Relaxed structures: Ta5Nb3C8

The amount of O in Ta5Nb3C8 was varied, by putting it in place of one C atom (site 1 of 4) in cells of 48 and 16 atoms. In each cell the atoms and the lattice relaxed.

Ta5Nb3C8 (R-3m), relaxed in HSE06:
{"group": "R-3m", "cell": {"a": 3.145, "c": 61.733}, "sites": [["C", "6c", 0, 0, 0.0625], ["C", "6c", 0, 0, 0.1873], ["C", "6c", 0, 0, 0.3123], ["C", "6c", 0, 0, 0.4372], ["Nb", "3a", 0, 0, 0], ["Nb", "6c", 0, 0, 0.1249], ["Ta", "3b", 0, 0, 0.5], ["Ta", "6c", 0, 0, 0.2499], ["Ta", "6c", 0, 0, 0.3748]]}

O substituting for C (site 1 of 4) in Ta5Nb3C8 (R-3m), 4.17% O, relaxed in r2SCAN:
48
Lattice="-0.0005 5.4813 -0.0004 4.7462 2.7402 -0.0009 -1.5792 -0.9118 -20.6701" pbc="T T T"
Nb -1.435 -0.828 -20.603
Nb -0.14 1.912 -20.603
Nb 1.586 4.404 -20.603
C 0.016 0.01 -19.369
C 1.586 2.724 -19.369
C 3.152 5.493 -19.37
Ta 1.582 0.914 -18.166
Ta 0.003 3.657 -18.035
Ta 3.168 3.656 -18.035
C 0.012 1.823 -16.787
C 3.157 1.823 -16.786
C 1.584 4.58 -16.788
Ta 0.012 0.007 -15.482
Ta 1.581 2.734 -15.485
Ta 3.158 5.484 -15.486
C 1.586 0.915 -14.224
C 0.001 3.655 -14.238
C 3.166 3.655 -14.238
Nb -0.005 1.833 -12.92
Nb 3.173 1.832 -12.927
Nb 1.584 4.561 -12.92
C 0.003 0.001 -11.604
C 1.583 2.74 -11.604
C 3.164 5.482 -11.604
Ta 1.584 0.914 -10.338
Ta 0.001 3.655 -10.338
Ta 3.165 3.654 -10.339
C 0.002 1.828 -9.064
C 3.165 1.827 -9.075
C 1.583 4.569 -9.065
Nb -0.02 -0.011 -7.75
Nb 1.602 2.732 -7.749
Nb 3.166 5.502 -7.75
C 1.586 0.916 -6.442
C -0.003 3.657 -6.439
C 3.165 3.65 -6.44
Ta 0.001 1.827 -5.237
Ta 1.582 4.569 -5.238
Ta 3.166 1.828 -5.09
C -0.011 -0.007 -3.865
C 1.595 2.732 -3.866
C 3.163 5.497 -3.867
Ta 1.458 0.842 -2.624
Ta 0.122 3.583 -2.629
Ta 3.163 3.796 -2.63
O 3.162 1.825 -1.421
C -0.001 1.827 -1.307
C 1.581 4.567 -1.307

O substituting for C (site 1 of 4) in Ta5Nb3C8 (R-3m), 4.17% O, relaxed in PBEsol:
48
Lattice="-0.0004 5.4485 -0.0004 4.718 2.7239 -0.0008 -1.5699 -0.9064 -20.5452" pbc="T T T"
Nb -1.441 -0.832 -20.485
Nb -0.125 1.892 -20.484
Nb 1.576 4.395 -20.484
C 0.015 0.009 -19.255
C 1.577 2.709 -19.255
C 3.134 5.46 -19.256
Ta 1.573 0.908 -18.04
Ta 0.003 3.634 -17.937
Ta 3.149 3.634 -17.937
C 0.011 1.812 -16.686
C 3.138 1.812 -16.684
C 1.575 4.552 -16.686
Ta 0.009 0.005 -15.39
Ta 1.572 2.721 -15.392
Ta 3.142 5.45 -15.393
C 1.576 0.91 -14.133
C 0.001 3.633 -14.143
C 3.147 3.633 -14.144
Nb -0.003 1.819 -12.84
Nb 3.152 1.82 -12.844
Nb 1.574 4.537 -12.841
C 0.002 0.001 -11.538
C 1.575 2.723 -11.539
C 3.145 5.451 -11.539
Ta 1.571 0.907 -10.273
Ta 0.003 3.632 -10.276
Ta 3.147 3.635 -10.277
C 0.002 1.817 -9.005
C 3.146 1.816 -9.012
C 1.574 4.542 -9.005
Nb -0.011 -0.006 -7.706
Nb 1.582 2.724 -7.706
Nb 3.15 5.457 -7.706
C 1.578 0.911 -6.41
C -0.004 3.636 -6.407
C 3.146 3.627 -6.407
Ta 0.001 1.816 -5.19
Ta 1.573 4.541 -5.19
Ta 3.148 1.818 -5.08
C -0.012 -0.007 -3.845
C 1.587 2.715 -3.846
C 3.144 5.466 -3.846
Ta 1.46 0.843 -2.605
Ta 0.112 3.568 -2.61
Ta 3.145 3.762 -2.61
O 3.144 1.815 -1.398
C -0.001 1.817 -1.294
C 1.572 4.54 -1.295

O substituting for C (site 1 of 4) in Ta5Nb3C8 (R-3m), 4.17% O, relaxed in HSE06:
48
Lattice="-0.0006 5.4595 -0.0006 4.7272 2.7293 -0.0011 -1.5721 -0.9077 -20.5814" pbc="T T T"
Nb -1.426 -0.823 -20.517
Nb -0.14 1.906 -20.516
Nb 1.58 4.385 -20.517
C 0.016 0.009 -19.294
C 1.581 2.716 -19.294
C 3.142 5.471 -19.295
Ta 1.576 0.91 -18.087
Ta 0.004 3.644 -17.957
Ta 3.157 3.641 -17.958
C 0.015 1.815 -16.713
C 3.143 1.815 -16.711
C 1.579 4.565 -16.714
Ta 0.013 0.007 -15.411
Ta 1.575 2.724 -15.417
Ta 3.146 5.461 -15.417
C 1.58 0.912 -14.152
C 0.002 3.641 -14.168
C 3.154 3.641 -14.169
Nb -0.005 1.826 -12.859
Nb 3.161 1.825 -12.869
Nb 1.579 4.542 -12.86
C 0.003 0.002 -11.558
C 1.577 2.73 -11.558
C 3.152 5.46 -11.559
Ta 1.579 0.912 -10.297
Ta 0 3.642 -10.296
Ta 3.153 3.638 -10.297
C 0.002 1.821 -9.02
C 3.152 1.82 -9.033
C 1.577 4.55 -9.021
Nb -0.021 -0.012 -7.716
Nb 1.597 2.72 -7.715
Nb 3.153 5.483 -7.715
C 1.581 0.913 -6.424
C -0.004 3.643 -6.421
C 3.152 3.635 -6.422
Ta 0.002 1.819 -5.22
Ta 1.576 4.552 -5.221
Ta 3.153 1.821 -5.077
C 1.587 2.721 -3.851
C 3.15 5.473 -3.852
C -0.01 -0.006 -3.849
Ta 1.454 0.839 -2.607
Ta 0.119 3.57 -2.614
Ta 3.15 3.778 -2.614
O 3.149 1.818 -1.417
C -0.002 1.82 -1.294
C 1.575 4.548 -1.295

O substituting for C (site 1 of 4) in Ta5Nb3C8 (R-3m), 12.5% O, relaxed in r2SCAN:
16
Lattice="1.5762 2.73 0 -1.5762 2.73 0 0 -1.82 20.8977" pbc="T T T"
Nb 0 0 0.249
C 0 3.64 1.387
Ta 0 1.82 2.645
C 0 0 3.98
Ta 0 3.64 5.307
C 0 1.82 6.534
Nb 0 0 7.832
C 0 3.64 9.172
Ta 0 1.82 10.459
C 0 0 11.718
Nb 0 3.64 13.004
C 0 1.82 14.34
Ta 0 0 15.655
C 0 3.64 16.924
Ta 0 1.82 18.056
O 0 0 19.47

O substituting for C (site 1 of 4) in Ta5Nb3C8 (R-3m), 12.5% O, relaxed in PBEsol:
16
Lattice="1.5667 2.7137 0 -1.5667 2.7137 0 0 -1.8091 20.7744" pbc="T T T"
Nb 0 0 0.231
C 0 3.618 1.374
Ta 0 1.809 2.632
C 0 0 3.953
Ta 0 3.618 5.273
C 0 1.809 6.502
Nb 0 0 7.789
C 0 3.618 9.113
Ta 0 1.809 10.395
C 0 0 11.652
Nb 0 3.618 12.928
C 0 1.809 14.252
Ta 0 0 15.555
C 0 3.618 16.821
Ta 0 1.809 17.968
O 0 0 19.371

O substituting for C (site 1 of 4) in Ta5Nb3C8 (R-3m), 12.5% O, relaxed in HSE06:
16
Lattice="1.569 2.7177 0 -1.569 2.7177 0 0 -1.8118 20.8307" pbc="T T T"
Nb 0 0 0.251
C 0 3.624 1.385
Ta 0 1.812 2.634
C 0 0 3.971
Ta 0 3.624 5.299
C 0 1.812 6.526
Nb 0 0 7.807
C 0 3.624 9.139
Ta 0 1.812 10.427
C 0 0 11.683
Nb 0 3.624 12.954
C 0 1.812 14.288
Ta 0 0 15.605
C 0 3.624 16.863
Ta 0 1.812 18.013
O 0 0 19.384
